Computed properties of ZrHfTiGeO8 (Pm)

This crystal was built from ZrTi2GeO8 (Pm; itself made from TiO2 by substitution) by replacing 50% of the Ti by Hf in an ordered pattern.

Method
VASP relaxed the cell in r2SCAN, with PBE PAW potentials (O, Ti_sv, Ge_d, Zr_sv, Hf_pv), a 520 eV cutoff, Gaussian smearing of 0.02 eV. That geometry also served for the hybrid r2SCAN0 (VASP). A copy was also relaxed with PBEsol (VASP).

Computing times, on virtual CPUs of a shared server
Method | k-points | One run
r2SCAN (VASP) | 5×7×3 | not given
r2SCAN (GPAW) | 5×7×3 | 12 min on 8 CPUs
PBEsol (VASP) | 5×7×3 | not given
SCAN (GPAW) | 5×7×3 | 11 min on 8 CPUs
r2SCAN0 (VASP) | 3×4×2 | not given
One run is the wall time to compute the 12-atom cell from scratch, at fixed geometry with those k-points, plus any analysis of its bands, orbitals and charges, which differs between methods.

The relaxed crystal lies within 0.1 Å of the higher symmetry Pmm2. In a test of crystals so near a higher symmetry, about one in twenty had stopped over 1 meV per atom short of its minimum.

Structure
The crystal is monoclinic (Pm). Its primitive cell in POSCAR format:
ZrHfTiGeO8
1.0
6.2171 0 -0.0068
0 3.8725 0
-0.0115 0 9.1384
O Hf Ti Ge Zr
8 1 1 1 1
Direct
0.5004 0.5 0.9065
0.7443 0 0.7678
0.2404 0.5 0.2524
0.4983 0 0.065
0.9955 0.5 0.5776
0.264 0 0.7616
0.7558 0.5 0.2539
0.0015 0 0.4106
0.4983 0.5 0.1343
0.999 0.5 0.3622
0.5018 0 0.862
0.0008 0 0.646

Properties
Band gap (eV): r2SCAN gives 3.88, r2SCAN0 gives 6.25, PBEsol gives 3.42
Formation energy (eV/atom): r2SCAN gives −3.058, PBEsol gives −2.885
Volume per atom (Å³): r2SCAN gives 18.33, PBEsol gives 18.28
Harmonic-mean electron mass (m_e): r2SCAN gives 1.698, PBEsol gives 1.556

In r2SCAN the gap is indirect; the valence edge is mainly O p; the conduction edge is mainly Ti d.

Stability
At 0 K, the machine-learned potential MACE-MPA-0 finds it unstable, with imaginary vibration at the zone centre (down to 53i cm⁻¹). Its r2SCAN energy of mixing from ZrTi2GeO8 and ZrHf2GeO8 in the Pm structure is +7 meV/atom.